Relaxed structures: Sc4ZrAg3

In Sc4ZrAg3, one Ag atom in 12 (14-fold site) was replaced by Pt or Au. All runs used one cell of 32 atoms, in which the atoms and the lattice relaxed.

Sc4ZrAg3 (P4/mmm), relaxed in r2SCAN:
{"group": "P4/mmm", "cell": {"a": 3.317, "c": 15.21}, "sites": [["Ag", "1d", 0.5, 0.5, 0.5], ["Ag", "2h", 0.5, 0.5, 0.2645], ["Sc", "2g", 0, 0, 0.1446], ["Sc", "2g", 0, 0, 0.3816], ["Zr", "1c", 0.5, 0.5, 0]]}

Sc4ZrAg3 (P4/mmm), relaxed in PBEsol:
{"group": "P4/mmm", "cell": {"a": 3.282, "c": 14.967}, "sites": [["Ag", "1d", 0.5, 0.5, 0.5], ["Ag", "2h", 0.5, 0.5, 0.2627], ["Sc", "2g", 0, 0, 0.1423], ["Sc", "2g", 0, 0, 0.3809], ["Zr", "1c", 0.5, 0.5, 0]]}

Sc4ZrAg3 (P4/mmm), relaxed in HSE06:
{"group": "P4/mmm", "cell": {"a": 3.324, "c": 15.351}, "sites": [["Ag", "1d", 0.5, 0.5, 0.5], ["Ag", "2h", 0.5, 0.5, 0.2648], ["Sc", "2g", 0, 0, 0.1443], ["Sc", "2g", 0, 0, 0.3814], ["Zr", "1c", 0.5, 0.5, 0]]}

Pt substituting for Ag (14-fold site) in Sc4ZrAg3 (P4/mmm), 1 in 12, relaxed in r2SCAN:
{"group": "I4/mmm", "cell": {"a": 6.636, "c": 30.162}, "sites": [["Ag", "2a", 0, 0, 0], ["Ag", "4c", 0, 0.5, 0], ["Ag", "4e", 0, 0, 0.1148], ["Ag", "4e", 0, 0, 0.3802], ["Ag", "8g", 0, 0.5, 0.1163], ["Pt", "2b", 0, 0, 0.5], ["Sc", "16m", 0.2442, 0.2442, 0.4426], ["Sc", "16m", 0.2481, 0.2481, 0.177], ["Zr", "4d", 0, 0.5, 0.25], ["Zr", "4e", 0, 0, 0.2506]]}

Pt substituting for Ag (14-fold site) in Sc4ZrAg3 (P4/mmm), 1 in 12, relaxed in PBEsol:
{"group": "I4/mmm", "cell": {"a": 6.565, "c": 29.712}, "sites": [["Ag", "2a", 0, 0, 0], ["Ag", "4c", 0, 0.5, 0], ["Ag", "4e", 0, 0, 0.1157], ["Ag", "4e", 0, 0, 0.3793], ["Ag", "8g", 0, 0.5, 0.1173], ["Pt", "2b", 0, 0, 0.5], ["Sc", "16m", 0.2444, 0.2444, 0.4422], ["Sc", "16m", 0.248, 0.248, 0.1783], ["Zr", "4d", 0, 0.5, 0.25], ["Zr", "4e", 0, 0, 0.2507]]}

Pt substituting for Ag (14-fold site) in Sc4ZrAg3 (P4/mmm), 1 in 12, relaxed in HSE06:
{"group": "I4/mmm", "cell": {"a": 6.645, "c": 30.48}, "sites": [["Ag", "2a", 0, 0, 0], ["Ag", "4c", 0, 0.5, 0], ["Ag", "4e", 0, 0, 0.1147], ["Ag", "4e", 0, 0, 0.381], ["Ag", "8g", 0, 0.5, 0.1161], ["Pt", "2b", 0, 0, 0.5], ["Sc", "16m", 0.244, 0.244, 0.4429], ["Sc", "16m", 0.2484, 0.2484, 0.1772], ["Zr", "4d", 0, 0.5, 0.25], ["Zr", "4e", 0, 0, 0.2501]]}

Au substituting for Ag (14-fold site) in Sc4ZrAg3 (P4/mmm), 1 in 12, relaxed in r2SCAN:
{"group": "I4/mmm", "cell": {"a": 6.631, "c": 30.387}, "sites": [["Ag", "2a", 0, 0, 0], ["Ag", "4c", 0, 0.5, 0], ["Ag", "4e", 0, 0, 0.1166], ["Ag", "4e", 0, 0, 0.3806], ["Ag", "8g", 0, 0.5, 0.1171], ["Au", "2b", 0, 0, 0.5], ["Sc", "16m", 0.248, 0.248, 0.4413], ["Sc", "16m", 0.249, 0.249, 0.1775], ["Zr", "4d", 0, 0.5, 0.25], ["Zr", "4e", 0, 0, 0.2502]]}

Au substituting for Ag (14-fold site) in Sc4ZrAg3 (P4/mmm), 1 in 12, relaxed in PBEsol:
{"group": "I4/mmm", "cell": {"a": 6.558, "c": 29.943}, "sites": [["Ag", "2a", 0, 0, 0], ["Ag", "4c", 0, 0.5, 0], ["Ag", "4e", 0, 0, 0.1177], ["Ag", "4e", 0, 0, 0.3799], ["Ag", "8g", 0, 0.5, 0.1182], ["Au", "2b", 0, 0, 0.5], ["Sc", "16m", 0.2483, 0.2483, 0.4409], ["Sc", "16m", 0.249, 0.249, 0.1787], ["Zr", "4d", 0, 0.5, 0.25], ["Zr", "4e", 0, 0, 0.2503]]}

Au substituting for Ag (14-fold site) in Sc4ZrAg3 (P4/mmm), 1 in 12, relaxed in HSE06:
{"group": "I4/mmm", "cell": {"a": 6.646, "c": 30.642}, "sites": [["Ag", "2a", 0, 0, 0], ["Ag", "4c", 0, 0.5, 0], ["Ag", "4e", 0, 0, 0.1165], ["Ag", "4e", 0, 0, 0.381], ["Ag", "8g", 0, 0.5, 0.117], ["Au", "2b", 0, 0, 0.5], ["Sc", "16m", 0.248, 0.248, 0.4413], ["Sc", "16m", 0.249, 0.249, 0.1777], ["Zr", "4d", 0, 0.5, 0.25], ["Zr", "4e", 0, 0, 0.25]]}
